Orthorhombic WRh2Co from first principles

The starting structure is a calculated one from the Open Quantum Materials Database.

Our DFT code relaxed the cell in PBEsol, with our DFT code's soft PAW datasets, plane waves to 420 eV, Gaussian smearing of 0.1 eV. That geometry also served for the hybrid HSE06 (our DFT code). A copy was also relaxed with the machine-learned potential MACE-MPA-0.

Computing times, on virtual CPUs of a shared AMD EPYC server
Method | k-points | One run
PBEsol (our DFT code) | 8×8×8 | 60 s on 1 CPU
r2SCAN (VASP) | 8×8×8 | not given
MS1 (VASP) | 8×8×8 | not given
HSE06 (our DFT code) | 7×7×7 | 2 min on 6 CPUs
MACE-MPA-0 | n/a | under 1 s on 1 CPU
One run is the wall time to compute the 8-atom cell from scratch, at fixed geometry with those k-points, plus any analysis of its bands, orbitals and charges, which differs between methods.

The properties listed below are for a state with no moment on Co. HSE06 tends to make a metal's bands too wide and its moments too large, so a GGA is often nearer to measurement. The density of states is a broadened average over interpolated bands, and can be 20% or more from the value at the Fermi level itself.

The crystal is orthorhombic (Cmcm). Its primitive cell in extended XYZ format, in Å:
8
Lattice="2.6628 -4.6229 0 2.6628 4.6229 0 0 0 4.2319" pbc="T T T"
Co 2.663 1.54 1.058
Co 2.663 -1.54 3.174
Rh 3.97 -0.794 1.058
Rh 1.356 0.794 3.174
Rh 3.97 0.794 3.174
Rh 1.356 -0.794 1.058
W 2.663 -3.041 1.058
W 2.663 3.041 3.174

Property | Method and value
Volume per atom (Å³) | PBEsol gives 13.02, MACE-MPA-0 gives 13.60
Bulk modulus (GPa) | MACE-MPA-0 gives 310
Density of states at E_F (states/eV per atom) | PBEsol gives 0.86, HSE06 gives 0.45

It has no band gap in PBEsol, and the states at the Fermi level are mainly Rh d and Co d. It has none in HSE06 either.

At 0 K, MACE-MPA-0 finds no imaginary vibration in a supercell of 64 atoms.